Relaxed structures: Ag3Sn

A uniaxial stress strained Ag3Sn along [010]. Positive strain is tensile. The atoms and the rest of the lattice relaxed, so that the only stress is the imposed one.

Ag3Sn (Pmmn), relaxed in r2SCAN+SOC (doubtful: the k-mesh, or the interpolation on it, may be too coarse):
{"group": "Pmmn", "origin": 2, "cell": {"a": 4.818, "b": 6.003, "c": 5.2}, "sites": [["Ag", "2a", 0.25, 0.25, 0.1731], ["Ag", "4e", 0.25, 0.0009, 0.6631], ["Sn", "2b", 0.25, 0.75, 0.1698]]}

Ag3Sn (Pmmn), relaxed in HISS (doubtful: the k-mesh, or the interpolation on it, may be too coarse):
{"group": "Pmmn", "origin": 2, "cell": {"a": 4.774, "b": 6.092, "c": 5.218}, "sites": [["Ag", "2a", 0.25, 0.25, 0.1696], ["Ag", "4e", 0.25, 0.0013, 0.6658], ["Sn", "2b", 0.25, 0.75, 0.1742]]}

Ag3Sn (Pmmn), -1.5% uniaxial strain along [010], relaxed in r2SCAN (doubtful: the k-mesh, or the interpolation on it, may be too coarse):
{"group": "Pmmn", "origin": 2, "cell": {"a": 4.839, "b": 5.915, "c": 5.238}, "sites": [["Ag", "2a", 0.25, 0.25, 0.1733], ["Ag", "4e", 0.25, 0.001, 0.6619], ["Sn", "2b", 0.25, 0.75, 0.1674]]}

Ag3Sn (Pmmn), -1.5% uniaxial strain along [010], relaxed in PBEsol (doubtful: the k-mesh, or the interpolation on it, may be too coarse):
{"group": "Pmmn", "origin": 2, "cell": {"a": 4.788, "b": 5.83, "c": 5.183}, "sites": [["Ag", "2a", 0.25, 0.25, 0.1736], ["Ag", "4e", 0.25, 0.0011, 0.6617], ["Sn", "2b", 0.25, 0.75, 0.1654]]}

Ag3Sn (Pmmn), -1.5% uniaxial strain along [010], relaxed in r2SCAN+SOC (doubtful: the k-mesh, or the interpolation on it, may be too coarse):
{"group": "Pmmn", "origin": 2, "cell": {"a": 4.836, "b": 5.913, "c": 5.236}, "sites": [["Ag", "2a", 0.25, 0.25, 0.1732], ["Ag", "4e", 0.25, 0.001, 0.6619], ["Sn", "2b", 0.25, 0.75, 0.1675]]}

Ag3Sn (Pmmn), -1.5% uniaxial strain along [010], relaxed in HISS (doubtful: the k-mesh, or the interpolation on it, may be too coarse):
{"group": "Pmmn", "origin": 2, "cell": {"a": 4.787, "b": 6.0, "c": 5.253}, "sites": [["Ag", "2a", 0.25, 0.25, 0.169], ["Ag", "4e", 0.25, 0.0012, 0.6643], ["Sn", "2b", 0.25, 0.75, 0.1723]]}

Ag3Sn (Pmmn), -1.5% uniaxial strain along [010], relaxed in HSE06 (doubtful: the k-mesh, or the interpolation on it, may be too coarse):
{"group": "Pmmn", "origin": 2, "cell": {"a": 4.794, "b": 6.006, "c": 5.267}, "sites": [["Ag", "2a", 0.25, 0.25, 0.1708], ["Ag", "4e", 0.25, 0.0013, 0.6641], ["Sn", "2b", 0.25, 0.75, 0.1711]]}

Ag3Sn (Pmmn), -0.75% uniaxial strain along [010], relaxed in r2SCAN (doubtful: the k-mesh, or the interpolation on it, may be too coarse):
{"group": "Pmmn", "origin": 2, "cell": {"a": 4.83, "b": 5.96, "c": 5.221}, "sites": [["Ag", "2a", 0.25, 0.25, 0.1732], ["Ag", "4e", 0.25, 0.0009, 0.6625], ["Sn", "2b", 0.25, 0.75, 0.1685]]}

Ag3Sn (Pmmn), -0.75% uniaxial strain along [010], relaxed in PBEsol (doubtful: the k-mesh, or the interpolation on it, may be too coarse):
{"group": "Pmmn", "origin": 2, "cell": {"a": 4.779, "b": 5.874, "c": 5.165}, "sites": [["Ag", "2a", 0.25, 0.25, 0.1736], ["Ag", "4e", 0.25, 0.0011, 0.6624], ["Sn", "2b", 0.25, 0.75, 0.1666]]}

Ag3Sn (Pmmn), -0.75% uniaxial strain along [010], relaxed in r2SCAN+SOC (doubtful: the k-mesh, or the interpolation on it, may be too coarse):
{"group": "Pmmn", "origin": 2, "cell": {"a": 4.827, "b": 5.958, "c": 5.218}, "sites": [["Ag", "2a", 0.25, 0.25, 0.1732], ["Ag", "4e", 0.25, 0.0009, 0.6625], ["Sn", "2b", 0.25, 0.75, 0.1686]]}

Ag3Sn (Pmmn), -0.75% uniaxial strain along [010], relaxed in HISS (doubtful: the k-mesh, or the interpolation on it, may be too coarse):
{"group": "Pmmn", "origin": 2, "cell": {"a": 4.78, "b": 6.046, "c": 5.236}, "sites": [["Ag", "2a", 0.25, 0.25, 0.1693], ["Ag", "4e", 0.25, 0.0013, 0.665], ["Sn", "2b", 0.25, 0.75, 0.1732]]}

Ag3Sn (Pmmn), -0.75% uniaxial strain along [010], relaxed in HSE06 (doubtful: the k-mesh, or the interpolation on it, may be too coarse):
{"group": "Pmmn", "origin": 2, "cell": {"a": 4.787, "b": 6.051, "c": 5.25}, "sites": [["Ag", "2a", 0.25, 0.25, 0.171], ["Ag", "4e", 0.25, 0.0013, 0.6648], ["Sn", "2b", 0.25, 0.75, 0.1721]]}

Ag3Sn (Pmmn), +0.75% uniaxial strain along [010], relaxed in r2SCAN (doubtful: the k-mesh, or the interpolation on it, may be too coarse):
{"group": "Pmmn", "origin": 2, "cell": {"a": 4.812, "b": 6.05, "c": 5.185}, "sites": [["Ag", "2a", 0.25, 0.25, 0.1732], ["Ag", "4e", 0.25, 0.0008, 0.6637], ["Sn", "2b", 0.25, 0.75, 0.1708]]}

Ag3Sn (Pmmn), +0.75% uniaxial strain along [010], relaxed in PBEsol (doubtful: the k-mesh, or the interpolation on it, may be too coarse):
{"group": "Pmmn", "origin": 2, "cell": {"a": 4.758, "b": 5.963, "c": 5.131}, "sites": [["Ag", "2a", 0.25, 0.25, 0.1736], ["Ag", "4e", 0.25, 0.0011, 0.6635], ["Sn", "2b", 0.25, 0.75, 0.1685]]}

Ag3Sn (Pmmn), +0.75% uniaxial strain along [010], relaxed in r2SCAN+SOC (doubtful: the k-mesh, or the interpolation on it, may be too coarse):
{"group": "Pmmn", "origin": 2, "cell": {"a": 4.809, "b": 6.048, "c": 5.182}, "sites": [["Ag", "2a", 0.25, 0.25, 0.1731], ["Ag", "4e", 0.25, 0.0008, 0.6637], ["Sn", "2b", 0.25, 0.75, 0.1709]]}

Ag3Sn (Pmmn), +0.75% uniaxial strain along [010], relaxed in HISS (doubtful: the k-mesh, or the interpolation on it, may be too coarse):
{"group": "Pmmn", "origin": 2, "cell": {"a": 4.767, "b": 6.137, "c": 5.201}, "sites": [["Ag", "2a", 0.25, 0.25, 0.1698], ["Ag", "4e", 0.25, 0.0012, 0.6665], ["Sn", "2b", 0.25, 0.75, 0.1753]]}

Ag3Sn (Pmmn), +0.75% uniaxial strain along [010], relaxed in HSE06 (doubtful: the k-mesh, or the interpolation on it, may be too coarse):
{"group": "Pmmn", "origin": 2, "cell": {"a": 4.774, "b": 6.143, "c": 5.215}, "sites": [["Ag", "2a", 0.25, 0.25, 0.1713], ["Ag", "4e", 0.25, 0.0013, 0.6662], ["Sn", "2b", 0.25, 0.75, 0.1741]]}

Ag3Sn (Pmmn), +1.5% uniaxial strain along [010], relaxed in r2SCAN (doubtful: the k-mesh, or the interpolation on it, may be too coarse):
{"group": "Pmmn", "origin": 2, "cell": {"a": 4.803, "b": 6.095, "c": 5.166}, "sites": [["Ag", "2a", 0.25, 0.25, 0.1732], ["Ag", "4e", 0.25, 0.0007, 0.6644], ["Sn", "2b", 0.25, 0.75, 0.1721]]}

Ag3Sn (Pmmn), +1.5% uniaxial strain along [010], relaxed in PBEsol (doubtful: the k-mesh, or the interpolation on it, may be too coarse):
{"group": "Pmmn", "origin": 2, "cell": {"a": 4.752, "b": 6.008, "c": 5.112}, "sites": [["Ag", "2a", 0.25, 0.25, 0.174], ["Ag", "4e", 0.25, 0.0011, 0.6644], ["Sn", "2b", 0.25, 0.75, 0.17]]}

Ag3Sn (Pmmn), +1.5% uniaxial strain along [010], relaxed in r2SCAN+SOC (doubtful: the k-mesh, or the interpolation on it, may be too coarse):
{"group": "Pmmn", "origin": 2, "cell": {"a": 4.799, "b": 6.093, "c": 5.164}, "sites": [["Ag", "2a", 0.25, 0.25, 0.1732], ["Ag", "4e", 0.25, 0.0008, 0.6644], ["Sn", "2b", 0.25, 0.75, 0.1722]]}

Ag3Sn (Pmmn), +1.5% uniaxial strain along [010], relaxed in HISS (doubtful: the k-mesh, or the interpolation on it, may be too coarse):
{"group": "Pmmn", "origin": 2, "cell": {"a": 4.762, "b": 6.183, "c": 5.185}, "sites": [["Ag", "2a", 0.25, 0.25, 0.1701], ["Ag", "4e", 0.25, 0.0012, 0.6672], ["Sn", "2b", 0.25, 0.75, 0.1763]]}

Ag3Sn (Pmmn), +1.5% uniaxial strain along [010], relaxed in HSE06 (doubtful: the k-mesh, or the interpolation on it, may be too coarse):
{"group": "Pmmn", "origin": 2, "cell": {"a": 4.768, "b": 6.189, "c": 5.198}, "sites": [["Ag", "2a", 0.25, 0.25, 0.1716], ["Ag", "4e", 0.25, 0.0012, 0.6669], ["Sn", "2b", 0.25, 0.75, 0.1751]]}

Ag3Sn (Pmmn), +1.5% uniaxial strain along [010], other dimensions held, relaxed in r2SCAN (doubtful: the k-mesh, or the interpolation on it, may be too coarse):
{"group": "Pmmn", "origin": 2, "cell": {"a": 4.821, "b": 6.095, "c": 5.203}, "sites": [["Ag", "2a", 0.25, 0.25, 0.1735], ["Ag", "4e", 0.25, 0.0008, 0.6638], ["Sn", "2b", 0.25, 0.75, 0.1712]]}

Ag3Sn (Pmmn), +1.5% uniaxial strain along [010], other dimensions held, relaxed in PBEsol (doubtful: the k-mesh, or the interpolation on it, may be too coarse):
{"group": "Pmmn", "origin": 2, "cell": {"a": 4.769, "b": 6.008, "c": 5.148}, "sites": [["Ag", "2a", 0.25, 0.25, 0.1744], ["Ag", "4e", 0.25, 0.0011, 0.6639], ["Sn", "2b", 0.25, 0.75, 0.1692]]}

Ag3Sn (Pmmn), +1.5% uniaxial strain along [010], other dimensions held, relaxed in r2SCAN+SOC (doubtful: the k-mesh, or the interpolation on it, may be too coarse):
{"group": "Pmmn", "origin": 2, "cell": {"a": 4.818, "b": 6.093, "c": 5.2}, "sites": [["Ag", "2a", 0.25, 0.25, 0.1735], ["Ag", "4e", 0.25, 0.0008, 0.6638], ["Sn", "2b", 0.25, 0.75, 0.1714]]}

Ag3Sn (Pmmn), +1.5% uniaxial strain along [010], other dimensions held, relaxed in HISS (doubtful: the k-mesh, or the interpolation on it, may be too coarse):
{"group": "Pmmn", "origin": 2, "cell": {"a": 4.775, "b": 6.183, "c": 5.218}, "sites": [["Ag", "2a", 0.25, 0.25, 0.1699], ["Ag", "4e", 0.25, 0.0012, 0.6667], ["Sn", "2b", 0.25, 0.75, 0.1758]]}

Ag3Sn (Pmmn), +1.5% uniaxial strain along [010], other dimensions held, relaxed in HSE06 (doubtful: the k-mesh, or the interpolation on it, may be too coarse):
{"group": "Pmmn", "origin": 2, "cell": {"a": 4.781, "b": 6.189, "c": 5.232}, "sites": [["Ag", "2a", 0.25, 0.25, 0.1715], ["Ag", "4e", 0.25, 0.0013, 0.6663], ["Sn", "2b", 0.25, 0.75, 0.1746]]}
